Relaxed structures: Hf2TaS2Se4

In Hf2TaS2Se4, every Ta atom was replaced by V or W. Each began in the structure of Hf2TaS2Se4, and the atoms and the lattice relaxed within its symmetry.

Hf2TaS2Se4 (Cm), relaxed in rev-vdW-DF2 (VASP):
{"group": "Cm", "cell": {"a": 18.693, "b": 3.594, "c": 6.12, "beta": 90.38}, "sites": [["Hf", "2a", 0.1674, 0.5, 0.9987], ["Hf", "2a", 0.4959, 0.5, 0.0029], ["S", "2a", 0.3851, 0.5, 0.761], ["S", "2a", 0.4422, 0, 0.2435], ["Se", "2a", 0.0535, 0.5, 0.7341], ["Se", "2a", 0.1112, 0, 0.2651], ["Se", "2a", 0.2262, 0, 0.7329], ["Se", "2a", 0.2824, 0.5, 0.2635], ["Ta", "2a", 0.336, 0, 0.9983]]}

Hf2VS2Se4 (Cm), spin-polarized, relaxed in rev-vdW-DF2 (VASP):
{"group": "Cm", "cell": {"a": 18.598, "b": 3.578, "c": 6.006, "beta": 90.52}, "sites": [["Hf", "2a", 0.1695, 0.5, 0.9979], ["Hf", "2a", 0.4925, 0.5, 0.0054], ["S", "2a", 0.382, 0.5, 0.7687], ["S", "2a", 0.4403, 0, 0.2453], ["Se", "2a", 0.0533, 0.5, 0.7331], ["Se", "2a", 0.1118, 0, 0.2679], ["Se", "2a", 0.2288, 0, 0.7311], ["Se", "2a", 0.2857, 0.5, 0.2556], ["V", "2a", 0.3361, 0, 0.9951]]}

Hf2VS2Se4 (Cm), held on the lattice of Hf2TaS2Se4, spin-polarized, relaxed in rev-vdW-DF2 (VASP):
{"group": "Cm", "cell": {"a": 18.693, "b": 3.594, "c": 6.119, "beta": 90.38}, "sites": [["Hf", "2a", 0.0073, 0, 0.9952], ["Hf", "2a", 0.3306, 0, 0.0012], ["S", "2a", 0.0598, 0.5, 0.7611], ["S", "2a", 0.1178, 0, 0.2258], ["Se", "2a", 0.2145, 0, 0.7495], ["Se", "2a", 0.2712, 0.5, 0.2631], ["Se", "2a", 0.3884, 0.5, 0.7366], ["Se", "2a", 0.4463, 0, 0.262], ["V", "2a", 0.1641, 0.5, 0.0055]]}
